Relaxed structures: MnAu14Ge

One point defect at a time was put into MnAu14Ge: Au vacancy (site 6 of 7); Au vacancy (site 7 of 7); Mn interstitial. The perfect cell has 32 atoms. Its lattice was held, and the atoms relaxed.

MnAu14Ge (Amm2), spin-polarized, relaxed in r2SCAN:
{"group": "Amm2", "cell": {"a": 9.392, "b": 5.856, "c": 10.168}, "sites": [["Au", "2b", 0.5, 0, 0.1575], ["Au", "2b", 0.5, 0, 0.6589], ["Au", "4c", 0.2463, 0, 0.8295], ["Au", "4c", 0.2528, 0, 0.3271], ["Au", "4d", 0, 0.2467, 0.2534], ["Au", "4e", 0.5, 0.2491, 0.9101], ["Au", "8f", 0.2421, 0.2484, 0.076], ["Ge", "2a", 0, 0, 0.5059], ["Mn", "2a", 0, 0, 0.9975]]}

A neutral Au vacancy (site 6 of 7) in MnAu14Ge (Amm2), 32-atom cell, spin-polarized, relaxed in r2SCAN:
31
Lattice="0 -5.8557 0 9.3923 0 0 0 0 10.1677" pbc="T T T"
Mn 0 -0.064 0.032
Au 4.696 -4.388 0.927
Au 4.696 -1.448 0.919
Au 2.31 -5.845 1.736
Au 7.083 -5.845 1.736
Au 2.388 -2.898 1.77
Au 7.005 -2.898 1.77
Au 0 -4.306 2.399
Au 0 -1.42 2.634
Au 4.696 -0.012 3.517
Au 4.696 -3.01 3.571
Au 2.299 -4.41 4.321
Au 7.094 -4.41 4.321
Au 2.316 -1.499 4.34
Au 7.076 -1.499 4.34
Mn 0 -2.977 5.108
Ge 0 -0.003 5.083
Au 4.696 -1.5 6.013
Au 2.463 -5.802 6.813
Au 6.929 -5.802 6.813
Au 2.369 -2.95 6.806
Au 7.024 -2.95 6.806
Au 0 -1.407 7.53
Au 0 -4.386 7.597
Au 4.696 -5.83 8.533
Au 4.696 -2.944 8.518
Au 2.286 -4.403 9.385
Au 7.106 -4.403 9.385
Au 2.286 -1.453 9.368
Au 7.106 -1.453 9.368
Ge 0 -2.946 10.028

A neutral Au vacancy (site 6 of 7) in MnAu14Ge (Amm2), 32-atom cell, spin-polarized, relaxed in PBEsol:
31
Lattice="0 -5.8097 0 9.3572 0 0 0 0 9.9479" pbc="T T T"
Mn 0 -0.034 0.016
Au 4.679 -4.36 0.905
Au 4.679 -1.441 0.903
Au 2.364 -2.898 1.713
Au 6.993 -2.898 1.713
Au 2.303 0 1.699
Au 7.055 0 1.699
Au 0 -4.337 2.445
Au 0 -1.46 2.504
Au 4.679 -5.8 3.451
Au 4.679 -2.947 3.471
Au 2.318 -4.352 4.225
Au 7.039 -4.352 4.225
Au 2.293 -1.469 4.228
Au 7.064 -1.469 4.228
Ge 0 -5.802 4.952
Mn 0 -2.929 4.992
Au 4.679 -1.474 5.885
Au 2.422 -5.769 6.661
Au 6.935 -5.769 6.661
Au 2.346 -2.917 6.662
Au 7.012 -2.917 6.662
Au 0 -4.376 7.413
Au 0 -1.436 7.433
Au 4.679 -5.777 8.335
Au 4.679 -2.921 8.331
Au 2.274 -4.363 9.175
Au 7.084 -4.363 9.175
Au 2.296 -1.433 9.164
Au 7.061 -1.433 9.164
Ge 0 -2.916 9.903

A neutral Au vacancy (site 7 of 7) in MnAu14Ge (Amm2), 32-atom cell, spin-polarized, relaxed in r2SCAN:
31
Lattice="0 -5.8557 0 9.3923 0 0 0 0 10.1677" pbc="T T T"
Mn 0.003 -5.791 0.069
Au 4.702 -4.429 0.915
Au 4.645 -1.481 0.919
Au 7.112 -0.01 1.748
Au 6.994 -2.957 1.764
Au 2.304 -0.045 1.776
Au 2.388 -3.062 1.875
Au 0.003 -1.642 2.347
Au 0.095 -4.503 2.81
Au 4.666 -5.817 3.473
Au 4.673 -2.885 3.507
Au 7.056 -4.313 4.304
Au 2.257 -1.487 4.264
Au 7.22 -1.396 4.332
Ge 0.114 -0.019 5.05
Mn 0.029 -2.914 5.104
Au 4.652 -4.361 5.963
Au 4.685 -1.446 5.987
Au 2.337 -5.811 6.695
Au 2.309 -2.927 6.732
Au 7.003 -5.832 6.844
Au 7.065 -2.899 6.822
Au 0.004 -4.412 7.499
Au 9.391 -1.454 7.675
Au 4.638 -5.839 8.533
Au 4.677 -2.928 8.546
Au 2.257 -4.387 9.396
Au 7.149 -4.37 9.395
Au 2.28 -1.435 9.382
Au 7.059 -1.419 9.409
Ge 0.043 -2.897 10.049

A neutral Au vacancy (site 7 of 7) in MnAu14Ge (Amm2), 32-atom cell, spin-polarized, relaxed in PBEsol:
31
Lattice="0 -5.8097 0 9.3572 0 0 0 0 9.9479" pbc="T T T"
Mn 0.005 -5.767 0.047
Au 4.684 -4.374 0.899
Au 4.646 -1.455 0.896
Au 7.001 -2.912 1.719
Au 2.301 -0.009 1.73
Au 7.073 0.001 1.705
Au 2.354 -2.98 1.772
Au 0.006 -1.528 2.417
Au 0.065 -4.398 2.644
Au 4.645 -5.795 3.398
Au 4.642 -2.903 3.411
Au 7.041 -4.308 4.21
Au 2.268 -1.484 4.178
Au 7.131 -1.416 4.229
Ge 0.103 -5.779 4.923
Mn 0.011 -2.884 4.999
Au 4.637 -4.345 5.845
Au 4.665 -1.453 5.855
Au 2.323 -5.779 6.57
Au 2.29 -2.923 6.588
Au 7.006 -5.799 6.677
Au 7.048 -2.889 6.678
Au 0.004 -4.358 7.416
Au 0.01 -1.435 7.476
Au 4.646 -0.003 8.348
Au 4.664 -2.907 8.358
Au 2.279 -4.381 9.168
Au 7.088 -4.362 9.183
Au 2.264 -1.45 9.177
Au 7.068 -1.433 9.198
Ge 0.039 -2.91 9.943

A neutral Mn interstitial in MnAu14Ge (Amm2), 32-atom cell, spin-polarized, relaxed in r2SCAN:
33
Lattice="0 -5.8557 0 9.3923 0 0 0 0 10.1677" pbc="T T T"
Mn 9.313 -5.404 0.106
Au 0.062 -2.041 0.988
Au 4.626 -1.444 1.127
Au 4.612 -4.446 1.178
Au 2.205 -5.843 1.812
Au 2.435 -2.972 1.939
Au 7.079 -5.841 1.96
Au 6.941 -2.927 1.96
Au 9.383 -4.297 2.791
Ge 9.351 -1.076 3.159
Au 4.696 -5.82 3.666
Au 4.717 -2.88 3.685
Au 2.3 -1.425 4.358
Au 2.305 -4.327 4.457
Au 7.158 -4.317 4.521
Au 7.145 -1.406 4.506
Mn 0.038 -5.721 5.243
Mn 0.055 -2.841 5.219
Au 4.864 -1.41 6.15
Au 4.833 -4.336 6.17
Au 2.562 -0.009 6.806
Au 2.523 -2.843 6.893
Au 7.168 -5.757 7.042
Au 7.151 -2.861 7
Au 0.358 -4.454 7.439
Au 0.171 -1.352 7.521
Au 4.591 -5.837 8.7
Au 4.646 -2.862 8.74
Ge 8.746 -3.105 9.15
Au 2.294 -4.27 9.544
Au 2.229 -1.332 9.474
Au 6.949 -1.355 9.59
Au 6.769 -4.452 9.653

A neutral Mn interstitial in MnAu14Ge (Amm2), 32-atom cell, spin-polarized, relaxed in PBEsol:
33
Lattice="0 -5.8097 0 9.3572 0 0 0 0 9.9479" pbc="T T T"
Mn 9.276 -5.356 0.039
Au 0.061 -1.934 0.992
Au 4.622 -1.419 1.115
Au 4.594 -4.388 1.152
Au 2.203 -5.788 1.781
Au 7.069 -5.796 1.908
Au 2.412 -2.924 1.878
Au 6.933 -2.892 1.905
Au 9.349 -4.249 2.666
Ge 9.34 -1.075 3.171
Au 4.691 -5.777 3.598
Au 4.702 -2.871 3.615
Au 2.289 -4.311 4.344
Au 2.329 -1.418 4.289
Au 7.133 -4.298 4.402
Au 7.098 -1.406 4.416
Mn 0.03 -5.667 5.108
Mn 0.055 -2.828 5.071
Au 4.803 -4.309 6.059
Au 4.828 -1.414 6.054
Au 2.528 -5.807 6.691
Au 2.481 -2.824 6.746
Au 7.131 -5.726 6.879
Au 7.134 -2.863 6.856
Au 0.31 -4.404 7.233
Au 0.141 -1.334 7.368
Au 4.581 -5.8 8.535
Au 4.625 -2.847 8.568
Ge 8.773 -3.11 9.013
Au 2.275 -4.251 9.31
Au 2.223 -1.34 9.266
Au 6.75 -4.41 9.424
Au 6.949 -1.357 9.366
